HgGaSn2O6 (R3)

This crystal was derived from CuGaSn2O6 (R3; itself made from CdSnO3 by substitution) by replacing Cu by Hg.

How was it computed?
PBEsol: plane-wave DFT (VASP), gave the structure
SevenNet-0: machine-learned potential, relaxed for itself

Computing times, on virtual CPUs of a shared server
Method | k-points | One run
PBEsol (VASP) | 7×7×7 | 2.6 min on 4 CPUs
r2SCAN (VASP) | 7×7×7 | 7 min on 16 CPUs
SevenNet-0 | n/a | under 1 s on 1 CPU
One run is the wall time to compute the 10-atom cell from scratch, at fixed geometry with those k-points, plus any analysis of its bands, orbitals and charges, which differs between methods.

The density of states is a broadened average over interpolated bands, and can be 20% or more from the value at the Fermi level itself.

Where are the atoms?
Trigonal, R3 (No. 146, hexagonal axes), with a = 5.517 Å, c = 14.122 Å
O 9b (0.2994, 0.2468, 0.2535), 9b (0.0027, 0.3603, 0.0922)
Hg 3a (0, 0, 0.6116)
Ga 3a (0, 0, 0.3593)
Sn 3a (0, 0, 0.8478), 3a (0, 0, 0.1443)

What does the calculation predict?
Property | Method and value
Formation energy (eV/atom) | PBEsol gives −1.376, SevenNet-0 gives −1.321
Volume per atom (Å³) | PBEsol gives 12.41, SevenNet-0 gives 12.66
Bulk modulus (GPa) | SevenNet-0 gives 117
Density of states at E_F (states/eV per atom) | PBEsol gives 0.11

It has no band gap in PBEsol.

What is known of its stability?
At 0 K, SevenNet-0 finds no imaginary vibration in a supercell of 80 atoms.